Relaxed structures: HfTi4C5

Films of HfTi4C5 with (110) faces were cut to different thicknesses. Each has the bulk's composition, and bare surfaces. Indices refer to the conventional cell of the ordered crystal (I4/mmm). On the cubic axes of the simpler crystal in which Ti and Hf aren't told apart, (110) is of the type {100}. The in-plane lattice was held at the bulk's, and all atoms relaxed.

HfTi4C5 (I4/mmm), relaxed in PBEsol:
{"group": "I4/mmm", "cell": {"a": 3.094, "c": 21.769}, "sites": [["C", "2b", 0, 0, 0.5], ["C", "4e", 0, 0, 0.1039], ["C", "4e", 0, 0, 0.2992], ["Hf", "2a", 0, 0, 0], ["Ti", "4e", 0, 0, 0.2012], ["Ti", "4e", 0, 0, 0.3965]]}

HfTi4C5 (I4/mmm), relaxed in r2SCAN+rVV10:
{"group": "I4/mmm", "cell": {"a": 3.113, "c": 21.894}, "sites": [["C", "2b", 0, 0, 0.5], ["C", "4e", 0, 0, 0.1039], ["C", "4e", 0, 0, 0.2992], ["Hf", "2a", 0, 0, 0], ["Ti", "4e", 0, 0, 0.2012], ["Ti", "4e", 0, 0, 0.3964]]}

The (110) surface of HfTi4C5 (I4/mmm), 4.4 Å film, relaxed in r2SCAN:
20
Lattice="4.4102 0 0 -2.2051 10.9673 0 0 0 15.1875" pbc="T T F"
C 0 0 6.48
Hf 2.205 0 6.465
C 2.205 2.263 6.538
C 0 4.403 6.532
C 2.205 6.564 6.532
C 0 8.704 6.538
Ti 0 2.252 6.599
Ti 2.205 4.411 6.586
Ti 0 6.557 6.586
Ti 2.205 8.715 6.599
C 0 2.263 8.65
Ti 2.205 2.252 8.589
Ti 0 4.411 8.602
Ti 2.205 6.557 8.602
Ti 0 8.715 8.589
C 2.205 8.704 8.65
Hf 0 0 8.722
C 2.205 0 8.707
C 2.205 4.403 8.656
C 0 6.564 8.656

The (110) surface of HfTi4C5 (I4/mmm), 4.4 Å film, relaxed in PBEsol:
20
Lattice="4.3749 0 0 -2.1875 10.8844 0 0 0 15.1875" pbc="T T F"
C 0 0 6.477
Hf 2.187 0 6.471
C 2.187 2.248 6.531
C 0 4.37 6.523
C 2.187 6.514 6.523
C 0 8.636 6.531
Ti 0 2.236 6.603
Ti 2.187 4.378 6.59
Ti 0 6.506 6.59
Ti 2.187 8.649 6.603
Ti 2.187 2.236 8.585
Ti 0 4.378 8.597
Ti 2.187 6.506 8.597
Ti 0 8.649 8.585
Hf 0 0 8.717
C 2.187 0 8.71
C 0 2.248 8.657
C 2.187 4.37 8.664
C 0 6.514 8.664
C 2.187 8.636 8.657

The (110) surface of HfTi4C5 (I4/mmm), 4.4 Å film, relaxed in r2SCAN+rVV10:
20
Lattice="4.402 0 0 -2.201 10.9471 0 0 0 15.1875" pbc="T T F"
C 0 0 6.479
Hf 2.201 0 6.465
C 2.201 2.259 6.537
C 0 4.395 6.531
C 2.201 6.552 6.531
C 0 8.688 6.537
Ti 0 2.247 6.598
Ti 2.201 4.402 6.585
Ti 0 6.545 6.585
Ti 2.201 8.7 6.598
Ti 2.201 2.247 8.59
Ti 0 4.402 8.603
Ti 2.201 6.545 8.603
Ti 0 8.7 8.59
Hf 0 0 8.722
C 2.201 0 8.708
C 0 2.259 8.651
C 2.201 4.395 8.657
C 0 6.552 8.657
C 2.201 8.688 8.651

The (110) surface of HfTi4C5 (I4/mmm), 6.6 Å film, relaxed in r2SCAN:
30
Lattice="4.4102 0 0 -2.2051 10.9673 0 0 0 17.375" pbc="T T F"
C 0 0 6.408
Hf 2.205 0 6.45
C 2.205 2.277 6.505
C 0 4.4 6.522
C 2.205 6.567 6.522
C 0 8.691 6.505
Ti 0 2.274 6.596
Ti 2.205 4.408 6.615
Ti 0 6.559 6.615
Ti 2.205 8.693 6.596
Hf 0 0 8.687
C 2.205 0 8.687
Ti 2.205 2.233 8.687
C 0 2.257 8.687
Ti 0 4.409 8.687
C 2.205 4.401 8.687
C 0 6.566 8.687
Ti 2.205 6.558 8.687
Ti 0 8.734 8.687
C 2.205 8.71 8.687
Ti 0 2.274 10.779
Ti 2.205 4.408 10.76
Ti 0 6.559 10.76
Ti 2.205 8.693 10.779
Hf 2.205 0 10.925
C 2.205 2.277 10.87
C 0 4.4 10.853
C 2.205 6.567 10.853
C 0 8.691 10.87
C 0 0 10.967

The (110) surface of HfTi4C5 (I4/mmm), 6.6 Å film, relaxed in PBEsol:
30
Lattice="4.3749 0 0 -2.1875 10.8844 0 0 0 17.375" pbc="T T F"
C 0 0 6.415
Hf 2.187 0 6.463
C 2.187 2.259 6.509
C 0 4.368 6.529
C 2.187 6.516 6.529
C 0 8.625 6.509
Ti 0 2.253 6.61
Ti 2.187 4.375 6.627
Ti 0 6.509 6.627
Ti 2.187 8.631 6.61
Hf 0 0 8.687
C 2.187 0 8.687
C 0 2.241 8.687
Ti 2.187 2.217 8.687
Ti 0 4.376 8.687
C 2.187 4.367 8.687
C 0 6.517 8.687
Ti 2.187 6.508 8.687
C 2.187 8.644 8.687
Ti 0 8.668 8.687
Ti 2.187 4.375 10.748
Ti 0 6.509 10.748
Ti 0 2.253 10.765
C 0 4.368 10.846
C 2.187 6.516 10.846
Ti 2.187 8.631 10.765
Hf 2.187 0 10.912
C 2.187 2.259 10.866
C 0 8.625 10.866
C 0 0 10.96

The (110) surface of HfTi4C5 (I4/mmm), 6.6 Å film, relaxed in r2SCAN+rVV10:
30
Lattice="4.402 0 0 -2.201 10.9471 0 0 0 17.375" pbc="T T F"
C 0 0 6.41
Hf 2.201 0 6.452
C 2.201 2.272 6.505
C 0 4.392 6.523
C 2.201 6.555 6.523
C 0 8.676 6.505
Ti 0 2.268 6.597
Ti 2.201 4.4 6.615
Ti 0 6.547 6.615
Ti 2.201 8.679 6.597
Hf 0 0 8.687
C 2.201 0 8.687
Ti 2.201 2.228 8.687
C 0 2.252 8.687
Ti 0 4.401 8.687
C 2.201 4.393 8.687
Ti 2.201 6.546 8.687
C 0 6.555 8.687
Ti 0 8.719 8.687
C 2.201 8.695 8.687
Ti 0 2.268 10.778
Ti 2.201 4.4 10.76
Ti 0 6.547 10.76
Ti 2.201 8.679 10.778
Hf 2.201 0 10.923
C 2.201 2.272 10.87
C 0 4.392 10.852
C 2.201 6.555 10.852
C 0 8.676 10.87
C 0 0 10.965

The (110) surface of HfTi4C5 (I4/mmm), 8.7 Å film, relaxed in r2SCAN:
40
Lattice="4.4102 0 0 -2.2051 10.9673 0 0 0 19.5625" pbc="T T F"
C 0 0 6.369
Hf 2.205 0 6.41
C 2.205 2.284 6.485
C 0 4.405 6.52
C 2.205 6.562 6.52
C 0 8.684 6.485
Ti 0 2.283 6.596
Ti 2.205 4.413 6.623
Ti 0 6.555 6.623
Ti 2.205 8.684 6.596
C 2.205 0 8.636
Hf 0 0 8.666
Ti 2.205 2.242 8.69
C 0 2.259 8.681
Ti 0 4.403 8.719
C 2.205 4.398 8.7
C 0 6.569 8.7
Ti 2.205 6.564 8.719
Ti 0 8.725 8.69
C 2.205 8.709 8.681
Ti 2.205 4.403 10.844
Ti 0 6.564 10.844
C 0 0 10.927
Hf 2.205 0 10.896
Ti 0 2.242 10.873
C 2.205 2.259 10.881
C 0 4.398 10.862
C 2.205 6.569 10.862
C 0 8.709 10.881
Ti 2.205 8.725 10.873
Ti 0 4.413 12.939
Ti 2.205 6.555 12.939
Ti 2.205 2.283 12.966
C 2.205 4.405 13.042
C 0 6.562 13.042
Ti 0 8.684 12.966
C 0 2.284 13.078
C 2.205 8.684 13.078
Hf 0 0 13.152
C 2.205 0 13.193

The (110) surface of HfTi4C5 (I4/mmm), 8.7 Å film, relaxed in PBEsol:
40
Lattice="4.3749 0 0 -2.1875 10.8844 0 0 0 19.5625" pbc="T T F"
C 0 0 6.384
Hf 2.187 0 6.435
C 2.187 2.266 6.496
C 0 4.372 6.534
C 2.187 6.512 6.534
C 0 8.619 6.496
Ti 0 2.26 6.62
Ti 2.187 4.38 6.646
Ti 0 6.505 6.646
Ti 2.187 8.624 6.62
C 2.187 0 8.643
Hf 0 0 8.676
C 0 2.242 8.694
Ti 2.187 2.224 8.702
Ti 0 4.371 8.727
C 2.187 4.365 8.711
C 0 6.519 8.711
Ti 2.187 6.513 8.727
C 2.187 8.642 8.694
Ti 0 8.661 8.702
Ti 2.187 4.371 10.835
Ti 0 6.513 10.835
C 0 0 10.919
Hf 2.187 0 10.886
Ti 0 2.224 10.86
C 2.187 2.242 10.868
C 0 4.365 10.852
C 2.187 6.519 10.852
C 0 8.642 10.868
Ti 2.187 8.661 10.86
Ti 2.187 2.26 12.942
Ti 0 4.38 12.916
Ti 2.187 6.505 12.916
Ti 0 8.624 12.942
C 2.187 4.372 13.029
C 0 6.512 13.029
Hf 0 0 13.128
C 0 2.266 13.067
C 2.187 8.619 13.067
C 2.187 0 13.179

The (110) surface of HfTi4C5 (I4/mmm), 8.7 Å film, relaxed in r2SCAN+rVV10:
40
Lattice="4.402 0 0 -2.201 10.9471 0 0 0 19.5625" pbc="T T F"
C 0 0 6.372
Hf 2.201 0 6.415
C 2.201 2.278 6.486
C 0 4.397 6.522
C 2.201 6.55 6.522
C 0 8.669 6.486
Ti 0 2.277 6.598
Ti 2.201 4.404 6.625
Ti 0 6.543 6.625
Ti 2.201 8.67 6.598
C 2.201 0 8.638
Hf 0 0 8.669
Ti 2.201 2.237 8.692
C 0 2.254 8.684
Ti 0 4.395 8.72
C 2.201 4.39 8.702
C 0 6.557 8.702
Ti 2.201 6.552 8.72
Ti 0 8.71 8.692
C 2.201 8.693 8.684
Ti 2.201 4.395 10.842
Ti 0 6.552 10.842
C 0 0 10.924
Hf 2.201 0 10.894
Ti 0 2.237 10.87
C 2.201 2.254 10.879
C 0 4.39 10.861
C 2.201 6.557 10.861
C 0 8.693 10.879
Ti 2.201 8.71 10.87
Ti 0 4.404 12.938
Ti 2.201 6.543 12.938
Ti 2.201 2.277 12.964
C 2.201 4.397 13.04
C 0 6.55 13.04
Ti 0 8.67 12.964
Hf 0 0 13.148
C 0 2.278 13.076
C 2.201 8.669 13.076
C 2.201 0 13.19
